Relaxed structures: InGa3As3Sb

One point defect at a time was put into InGa3As3Sb: In vacancy; Sb vacancy. The perfect cell has 32 atoms. Its lattice was held, and the atoms relaxed.

InGa3As3Sb (R3m), relaxed in r2SCAN+D3(BJ)-ATM:
{"group": "R3m", "cell": {"a": 4.139, "c": 41.052}, "sites": [["As", "3a", 0, 0, 0.3085], ["As", "3a", 0, 0, 0.5637], ["As", "3a", 0, 0, 0.8188], ["Ga", "3a", 0, 0, 0.2487], ["Ga", "3a", 0, 0, 0.5039], ["Ga", "3a", 0, 0, 0.9936], ["In", "3a", 0, 0, 0.7551], ["Sb", "3a", 0, 0, 0.0576]]}

A neutral In vacancy in InGa3As3Sb (R3m), 32-atom cell, relaxed in r2SCAN:
{"group": "R3m", "cell": {"a": 8.315, "c": 41.207}, "sites": [["As", "3a", 0, 0, 0.3111], ["As", "3a", 0, 0, 0.5631], ["As", "3a", 0, 0, 0.8124], ["As", "9b", 0.0017, 0.5008, 0.8187], ["As", "9b", 0.0018, 0.5009, 0.3082], ["As", "9b", 0.1672, 0.3343, 0.8967], ["Ga", "3a", 0, 0, 0.2498], ["Ga", "3a", 0, 0, 0.5031], ["Ga", "3a", 0, 0, 0.9921], ["Ga", "9b", 0.0152, 0.5076, 0.5028], ["Ga", "9b", 0.1669, 0.3337, 0.5816], ["Ga", "9b", 0.1683, 0.3365, 0.329], ["In", "9b", 0.1728, 0.3457, 0.0881], ["Sb", "3a", 0, 0, 0.0569], ["Sb", "9b", 0.2018, 0.4036, 0.3935]]}

A neutral In vacancy in InGa3As3Sb (R3m), 32-atom cell, relaxed in PBEsol:
{"group": "R3m", "cell": {"a": 8.282, "c": 41.18}, "sites": [["As", "3a", 0, 0, 0.1891], ["As", "3a", 0, 0, 0.4368], ["As", "3a", 0, 0, 0.6889], ["As", "9b", 0.0007, 0.5003, 0.4369], ["As", "9b", 0.1676, 0.3352, 0.5146], ["As", "9b", 0.1677, 0.3355, 0.0249], ["Ga", "3a", 0, 0, 0.0076], ["Ga", "3a", 0, 0, 0.4969], ["Ga", "3a", 0, 0, 0.7503], ["Ga", "9b", 0.0005, 0.5003, 0.7517], ["Ga", "9b", 0.0029, 0.5015, 0.004], ["Ga", "9b", 0.1749, 0.3498, 0.8308], ["In", "9b", 0.0162, 0.5081, 0.2452], ["Sb", "3a", 0, 0, 0.9429], ["Sb", "9b", 0.0741, 0.5371, 0.9396]]}

A neutral Sb vacancy in InGa3As3Sb (R3m), 32-atom cell, relaxed in r2SCAN:
{"group": "R3m", "cell": {"a": 8.315, "c": 41.207}, "sites": [["As", "3a", 0, 0, 0.3093], ["As", "3a", 0, 0, 0.5625], ["As", "3a", 0, 0, 0.8181], ["As", "9b", 0.0046, 0.5023, 0.8174], ["As", "9b", 0.0065, 0.5032, 0.3099], ["As", "9b", 0.1667, 0.3334, 0.8973], ["Ga", "3a", 0, 0, 0.2494], ["Ga", "3a", 0, 0, 0.5008], ["Ga", "3a", 0, 0, 0.9841], ["Ga", "9b", 0.0012, 0.5006, 0.2489], ["Ga", "9b", 0.0059, 0.5029, 0.9972], ["Ga", "9b", 0.1669, 0.3337, 0.8372], ["In", "3a", 0, 0, 0.7533], ["In", "9b", 0.0748, 0.5374, 0.7525], ["Sb", "9b", 0.0171, 0.5085, 0.0613]]}

A neutral Sb vacancy in InGa3As3Sb (R3m), 32-atom cell, relaxed in PBEsol:
{"group": "R3m", "cell": {"a": 8.282, "c": 41.18}, "sites": [["As", "3a", 0, 0, 0.1909], ["As", "3a", 0, 0, 0.6823], ["As", "3a", 0, 0, 0.9377], ["As", "9b", 0.1668, 0.3336, 0.2694], ["As", "9b", 0.1691, 0.3382, 0.016], ["As", "9b", 0.1704, 0.3409, 0.5234], ["Ga", "3a", 0, 0, 0.2508], ["Ga", "3a", 0, 0, 0.5156], ["Ga", "3a", 0, 0, 0.9993], ["Ga", "9b", 0.1668, 0.3335, 0.3295], ["Ga", "9b", 0.1673, 0.3347, 0.5844], ["Ga", "9b", 0.1698, 0.3396, 0.8361], ["In", "3a", 0, 0, 0.7471], ["In", "9b", 0.206, 0.412, 0.0805], ["Sb", "9b", 0.1774, 0.3548, 0.772]]}

A neutral Sb vacancy in InGa3As3Sb (R3m), 32-atom cell, relaxed in r2SCAN+D3(BJ)-ATM:
{"group": "R3m", "cell": {"a": 8.278, "c": 41.052}, "sites": [["As", "3a", 0, 0, 0.3093], ["As", "3a", 0, 0, 0.5624], ["As", "3a", 0, 0, 0.8182], ["As", "9b", 0.0047, 0.5023, 0.8173], ["As", "9b", 0.0065, 0.5033, 0.31], ["As", "9b", 0.1667, 0.3334, 0.8973], ["Ga", "3a", 0, 0, 0.2494], ["Ga", "3a", 0, 0, 0.5006], ["Ga", "3a", 0, 0, 0.9846], ["Ga", "9b", 0.0012, 0.5006, 0.2489], ["Ga", "9b", 0.0058, 0.5029, 0.9972], ["Ga", "9b", 0.1669, 0.3338, 0.8372], ["In", "3a", 0, 0, 0.7534], ["In", "9b", 0.0762, 0.5381, 0.7524], ["Sb", "9b", 0.0177, 0.5088, 0.0613]]}
